Relaxed structures: BN

A uniaxial stress strained BN along [010]. Positive strain is tensile. The atoms and the rest of the lattice relaxed, so that the only stress is the imposed one.

BN (Fmm2), -1% uniaxial strain along [010], relaxed in rev-vdW-DF2 (Quantum ESPRESSO):
{"group": "Fmm2", "cell": {"a": 2.514, "b": 6.531, "c": 4.347}, "sites": [["B", "4a", 0, 0, 0.9999], ["N", "4a", 0, 0, 0.3334]]}

BN (Fmm2), -1% uniaxial strain along [010], relaxed in LDA (VASP):
{"group": "Fmm2", "cell": {"a": 2.494, "b": 6.442, "c": 4.311}, "sites": [["B", "4a", 0, 0, 0.9999], ["N", "4a", 0, 0, 0.3334]]}

BN (Fmm2), -1% uniaxial strain along [010], relaxed in r2SCAN+rVV10 (VASP):
{"group": "Fmm2", "cell": {"a": 2.504, "b": 6.467, "c": 4.329}, "sites": [["B", "4a", 0, 0, 0.9999], ["N", "4a", 0, 0, 0.3334]]}

BN (Fmm2), -2% uniaxial strain along [010], relaxed in rev-vdW-DF2 (Quantum ESPRESSO):
{"group": "Fmm2", "cell": {"a": 2.514, "b": 6.465, "c": 4.347}, "sites": [["B", "4a", 0, 0, 0.9999], ["N", "4a", 0, 0, 0.3334]]}

BN (Fmm2), -2% uniaxial strain along [010], relaxed in LDA (VASP):
{"group": "Fmm2", "cell": {"a": 2.494, "b": 6.377, "c": 4.311}, "sites": [["B", "4a", 0, 0, 0.9998], ["N", "4a", 0, 0, 0.3335]]}

BN (Fmm2), -2% uniaxial strain along [010], relaxed in r2SCAN+rVV10 (VASP):
{"group": "Fmm2", "cell": {"a": 2.504, "b": 6.402, "c": 4.329}, "sites": [["B", "4a", 0, 0, 0.9999], ["N", "4a", 0, 0, 0.3334]]}

BN (Fmm2), -3% uniaxial strain along [010], relaxed in rev-vdW-DF2 (Quantum ESPRESSO):
{"group": "Fmm2", "cell": {"a": 2.515, "b": 6.399, "c": 4.346}, "sites": [["B", "4a", 0, 0, 0.9998], ["N", "4a", 0, 0, 0.3335]]}

BN (Fmm2), -3% uniaxial strain along [010], relaxed in LDA (VASP):
{"group": "Fmm2", "cell": {"a": 2.494, "b": 6.312, "c": 4.31}, "sites": [["B", "4a", 0, 0, 0.9998], ["N", "4a", 0, 0, 0.3335]]}

BN (Fmm2), -3% uniaxial strain along [010], relaxed in r2SCAN+rVV10 (VASP):
{"group": "Fmm2", "cell": {"a": 2.505, "b": 6.337, "c": 4.328}, "sites": [["B", "4a", 0, 0, 0.9998], ["N", "4a", 0, 0, 0.3335]]}

BN (Fmm2), -3% uniaxial strain along [010], other dimensions held, relaxed in rev-vdW-DF2 (Quantum ESPRESSO):
{"group": "Fmm2", "cell": {"a": 2.514, "b": 6.399, "c": 4.348}, "sites": [["B", "4a", 0, 0, 0.9999], ["N", "4a", 0, 0, 0.3334]]}

BN (Fmm2), -3% uniaxial strain along [010], other dimensions held, relaxed in LDA (VASP):
{"group": "Fmm2", "cell": {"a": 2.493, "b": 6.312, "c": 4.311}, "sites": [["B", "4a", 0, 0, 0.9998], ["N", "4a", 0, 0, 0.3335]]}

BN (Fmm2), -3% uniaxial strain along [010], other dimensions held, relaxed in r2SCAN+rVV10 (VASP):
{"group": "Fmm2", "cell": {"a": 2.504, "b": 6.337, "c": 4.329}, "sites": [["B", "4a", 0, 0, 0.9999], ["N", "4a", 0, 0, 0.3334]]}
